Crystal record: KLu2FeS6 (R-3)

KLu2FeS6 was modelled from LiLa2FeO6 (R-3) by replacing Li by K, then replacing La by Lu, then replacing O by S.

We optimised the atoms and lattice with plane-wave r2SCAN, keeping the symmetry. For comparison we relaxed it with the hybrid HSE06 and PBEsol.

Computing times, on virtual CPUs of a shared Intel Xeon server
Method | k-points | One run
r2SCAN | 6×6×6 | 3.6 min on 2 CPUs
PBEsol | 6×6×6 | 2.7 min on 2 CPUs
r2SCAN+rVV10 | 6×6×6 | 2.9 min on 2 CPUs
HSE06 | 6×6×6 | 2.5 min on 16 CPUs
One run is the wall time to compute the 10-atom cell from scratch, at fixed geometry with those k-points, plus any analysis of its bands, orbitals and charges, which differs between methods.

r2SCAN tends to overstate a metal's moments. The formation energy's elemental references include the S8 molecule. HSE06 tends to make a metal's bands too wide and its moments too large, so a GGA is often nearer to measurement. The density of states is a broadened average over interpolated bands, and can be 20% or more from the value at the Fermi level itself. Bulk KLu2FeS6 was computed with parallel spins. At its relaxed geometry under PBEsol, the lower of two antiparallel starts ends within 15 meV per magnetic atom, so the true order is left open. That test may not hold for r2SCAN, which finds much larger moments.

Method | Formation energy (eV/atom) | Spin moment per atom (μB) | Volume per atom (Å³) | Density of states at E_F (states/eV per atom)
r2SCAN | −1.281 | 0.29 | 24.08 | 0.26
HSE06 | −1.178 | 0.30 | 25.64 | 0.18
PBEsol | −1.118 | 0.26 | 22.91 | 0.66

It has no band gap in r2SCAN, and the states at the Fermi level are mainly S p and Fe d. It has none in HSE06 either. PBEsol+DMFT in the program w2dynamics has no result, as it moved more charge than its fixed density allows.

At 0 K, r2SCAN finds no imaginary vibration at the zone centre.

The crystal is trigonal (R-3). Its primitive cell in extended XYZ format, in Å:
10
Lattice="3.5122 2.0278 5.6352 -3.5122 2.0278 5.6352 0 -4.0555 5.6352" pbc="T T T"
K 0 0 0
S -0.763 -1.766 9.788
S 0.763 1.766 7.118
S 1.91 0.222 9.788
S -1.91 -0.222 7.118
S -1.148 1.543 9.788
S 1.148 -1.543 7.118
Fe 0 0 8.453
Lu 0 0 5.294
Lu 0 0 11.611